Relaxed structures: Fe3PtNi4

In Fe3PtNi4, every Ni atom was replaced by Co or Pd. Each began in the structure of Fe3PtNi4, and the atoms and the lattice relaxed within its symmetry.

Fe3PtPd4 (P4/mmm), held on the lattice of Fe3PtNi4, spin-polarized, relaxed in PBEsol (VASP):
{"group": "P4/mmm", "cell": {"a": 5.06, "c": 3.566}, "sites": [["Fe", "1b", 0, 0, 0.5], ["Fe", "2e", 0, 0.5, 0.5], ["Pd", "4j", 0.2457, 0.2457, 0], ["Pt", "1d", 0.5, 0.5, 0.5]]}
